Magnetic moments of SrErMn4O7 (Cmc21)

The starting structure is that of BaLuCo4O7 (P63mc), with Lu replaced by Er, Co replaced by Mn, and Ba replaced by Sr.

VASP relaxed the atoms and the lattice in PBE+U, with PBE PAW potentials (O, Mn_pv, Sr_sv, Er_3), a 520 eV cutoff, Gaussian smearing of 0.05 eV, U = 3.9 eV on Mn d and 4×4×2 k-points along the computed cell's own vectors. r2SCAN was run once at that geometry, with no U, from the same starting spins. The spins are collinear and spin–orbit coupling is left out, so no moment has an orbital part. An atom's moment is the part within a sphere round it, so the atoms' moments needn't add up to the cell's. In a test, such moments on V to Ni lay typically 0.2 to 0.4 μB from measured ordered moments. In a test, a search of spin orders like the one below ended with antiparallel spins for three in four known antiferromagnets, and with parallel ones for seven in eight ferromagnets.

Computing times, on virtual CPUs of a shared server
Method | k-points | Work | Runs | Total CPU time
PBE+U (VASP) | 4×4×2 | 1 cell of 26 atoms, relaxed | 13 | 11 h
r2SCAN (VASP) | 4×4×2 | 1 cell of 26 atoms, fixed geometry | 1 | 94 min
A total includes any relaxation, mostly from another method's geometry, and further runs for band edges, spin states, other properties or references, whose cells and meshes can differ.

A machine-learned potential finds that the relaxed structure, once disturbed, distorts and gains about 36 meV per atom or more. The 4f electrons of Er are frozen in the core, as in Er³⁺, so no computed moment includes theirs. By Hund's rules the free ion has 9 μB, from spin and orbit together, and a crystal's field can lower that. In a metal, r2SCAN tends to overstate moments. The PBE+U formation energy is against the pure elements, each relaxed by the same method but with no U on Mn. It includes the fitted corrections of Wang et al. (2021) that the Materials Project uses: −0.687 eV for each O and −1.668 eV for each Mn. In a test on known compounds, such values lay typically 0.05 eV per atom from measured enthalpies, and over 0.18 in one case of ten. It doesn't show whether the crystal is stable against other compounds.

Property | Method and value
Net spin moment of the 26-atom cell, without the 4f electrons of Er | PBE+U gives 1.25 μB, r2SCAN gives 1.22 μB
Formation energy | PBE+U gives −2.477 eV/atom
Volume | PBE+U gives 14.89 Å³ per atom

In PBE+U the state given has antiparallel spins that don't cancel, and no gap or one of under 0.1 eV. Its spins started with sizes of 5 μB on Mn. The crystal was first relaxed from a start with parallel spins, and two other patterns of signs were then tried at that geometry. The lower lay 24 meV per atom of Mn below the first state, so it was relaxed in its turn and is the one given. The first had parallel spins, with a net moment of 38.00 μB for this cell. An order that wasn't tried may lie lower. The relaxation kept the symmetry of the atoms and their starting spins. Any distortions of under 0.02 Å were then averaged out. The crystal started in the space group P63mc and ended in Cmc21. That change may belong to this one state at 0 K, and need not be seen in a sample.

The crystal is orthorhombic (Cmc21). Its 26-atom cell in JSON:
{"lattice_angstrom": [[6.5385, 0.1225, 0.0], [-3.1632, 5.4788, 0.0], [0.0, 0.0, 10.6936]], "species": ["O", "O", "O", "O", "O", "O", "O", "O", "O", "O", "O", "O", "O", "O", "Mn", "Mn", "Mn", "Mn", "Mn", "Mn", "Mn", "Mn", "Sr", "Sr", "Er", "Er"], "fractional": [[0.2234, 0.3453, 0.5061], [0.7766, 0.1219, 0.0061], [0.3305, 0.1653, 0.9837], [0.6695, 0.8347, 0.4837], [0.2234, 0.8781, 0.5061], [0.7766, 0.6547, 0.0061], [0.001, 0.0005, 0.2374], [0.999, 0.9995, 0.7374], [0.5079, 0.9967, 0.7631], [0.4921, 0.4887, 0.2631], [0.9494, 0.4747, 0.2912], [0.0506, 0.5253, 0.7912], [0.4921, 0.0033, 0.2631], [0.5079, 0.5113, 0.7631], [0.1799, 0.3503, 0.6892], [0.8201, 0.1703, 0.1892], [0.3423, 0.1712, 0.1696], [0.6577, 0.8288, 0.6696], [0.1799, 0.8297, 0.6892], [0.8201, 0.6497, 0.1892], [0.0089, 0.0045, 0.435], [0.9911, 0.9955, 0.935], [0.5846, 0.2923, 0.4517], [0.4154, 0.7077, 0.9517], [0.6706, 0.3353, 0.8774], [0.3294, 0.6647, 0.3774]]}

Spin moments in μB, without the 4f electrons of Er, in the same order of atoms:
PBE+U: 0.01 0.01 0.01 0.01 0.01 0.01 0.06 0.06 −0.01 −0.01 0.05 0.05 −0.01 −0.01 −4.26 −4.26 4.42 4.42 −4.26 −4.26 4.50 4.50 0.00 0.00 0.02 0.02
r2SCAN: 0.00 0.00 0.08 0.08 0.00 0.00 0.03 0.03 −0.01 −0.01 −0.02 −0.02 −0.01 −0.01 −4.06 −4.06 4.24 4.24 −4.06 −4.06 4.35 4.35 0.00 0.00 0.01 0.01